Crystal record: Sr2As3P3 (Cm)

Sr2As3P3 was derived from SrP3 (C2/m) by replacing 50% of the P by As in an ordered pattern.

r2SCAN: meta-GGA DFT (VASP), gave the structure
PBEsol: plane-wave DFT (VASP), relaxed for itself
MACE-MPA-0: machine-learned potential, relaxed for itself
OFR2: meta-GGA DFT (VASP), at the r2SCAN geometry

Computing times, on virtual CPUs of a shared Intel Xeon server
Method | k-points | One run
r2SCAN (VASP) | 6×6×7 | 3.8 min on 2 CPUs
PBEsol (VASP) | 6×6×7 | 2.3 min on 1 CPU
OFR2 (VASP) | 6×6×7 | 3.4 min on 2 CPUs
LAK (VASP) | 6×6×7 | 2.2 min on 6 CPUs
HSE06 (VASP) | 6×6×6 | 14 min on 16 CPUs
MACE-MPA-0 | n/a | under 1 s on 1 CPU
One run is the wall time to compute the 8-atom cell from scratch, at fixed geometry with those k-points, plus any analysis of its bands, orbitals and charges, which differs between methods. HSE06 (VASP) takes its exact exchange from every second k-point along each axis.

The formation energy's elemental references include orthorhombic P. Optical values are for the mean permittivity over polarisations, from direct transitions, broadened by 0.1 eV or more, and lack excitons, local fields and phonons. They have a k-mesh of their own (10×10×10), which can leave them a few per cent off. Free electrons have Gaussian fillings of 0.2 eV here, and an assumed damping of 0.1 eV. In tests on known metals, the reflectance of orange or red light was typically 5 points off, but up to 30 in coloured ones such as copper and gold. In tests on known crystals, the index and extinction at 193 nm were typically 0.1 off, and at times 0.6. OFR2 is an orbital-free form of r2SCAN, made for metals, which takes the density's Laplacian in place of the kinetic energy density.

The crystal is monoclinic, Cm (No. 8), with a = 9.436 Å, b = 7.546 Å, c = 5.843 Å, β = 113.0°. Its sites are P 2a (0.504, 0, 0.800), 4b (0.360, 0.260, 0.189); As 2a (0.496, 0, 0.202), 4b (0.140, 0.241, 0.815); Sr 2a (0.838, 0, 0.649), 2a (0.163, 0, 0.341).

Property | r2SCAN | PBEsol | MACE-MPA-0 | OFR2
Formation energy (eV/atom) | −0.723 | −0.612 | −0.605 | n/a
Volume per atom (Å³) | 23.94 | 22.81 | 23.89 | n/a
Reflectance at 589 nm (%) | 34.9 | 42.8 | n/a | 38.3
Refractive index at 589 nm | 3.73 | 4.24 | n/a | 4.02
Extinction coefficient at 193 nm | 2.32 | 2.37 | n/a | 2.37
Bulk modulus (GPa) | n/a | n/a | 48 | n/a

It has no band gap in r2SCAN, and the states at the Fermi level are mainly As p and P p.

At 0 K, MACE-MPA-0 finds no imaginary vibration in a supercell of 64 atoms. Its r2SCAN energy of mixing from SrP3 and SrAs3 in the C2/m structure is +35 meV/atom.